Monoclinic Li2PbGeTe2SSe from first principles

Li2PbGeTe2SSe was built from Li2PbGeS3Se (Cm) by replacing 66.7% of the S by Te in an ordered pattern.

How was it computed?
The geometry is from HSE06 (420 eV cutoff) under symmetry constraints. Values from r2SCAN and the machine-learned potential MACE-MPA-0 follow a separate relaxation.

Computing times, on virtual CPUs of a shared AMD EPYC server
Method | k-points | One run
HSE06 | 4×4×4 | 69 s on 2 CPUs
r2SCAN | 6×6×6 | 2.1 min on 1 CPU
MACE-MPA-0 | n/a | under 1 s on 1 CPU
One run is the wall time to compute the 8-atom cell from scratch, at fixed geometry with those k-points, plus any analysis of its bands, orbitals and charges, which differs between methods. Semilocal runs correct the energies, forces and stresses of HSE06 for a coarse k-mesh, and a single run's time leaves them out.

Spin-orbit coupling is left out of the properties listed below, though the crystal holds Pb and Te. The formation energy's elemental references include the S8 molecule.

Where are the atoms?
The crystal is monoclinic (Cm). Its primitive cell in extended XYZ format, in Å:
8
Lattice="2.703 3.3731 -5.0905 2.703 3.3731 5.0905 1.0085 -6.5577 0" pbc="T T T"
Li 2.442 3.035 -2.637
Li 2.442 3.035 2.637
S 5.129 5.767 0
Te 2.378 -0.981 2.996
Te 2.378 -0.981 -2.996
Ge 5.853 3.649 0
Se 2.818 -3.136 0
Pb 3.382 -0.219 0

What does the calculation predict?
Method | Band gap (eV) | Formation energy (eV/atom) | Volume per atom (Å³) | Bulk modulus (GPa)
HSE06 | 1.97 | −0.697 | 26.89 | n/a
r2SCAN | 1.59 | −0.728 | 26.94 | n/a
MACE-MPA-0 | n/a | −0.622 | 27.56 | 17

In HSE06 the gap is indirect. PBEsol in a DFT program disagrees on the band gap, giving 0.98 eV.

What is known of its stability?
At 0 K, HSE06 finds no imaginary vibration at the zone centre. Its HSE06 energy of mixing from Li2PbGeS3Se and Li2PbGeTe3Se in the Cm structure is +13 meV/atom.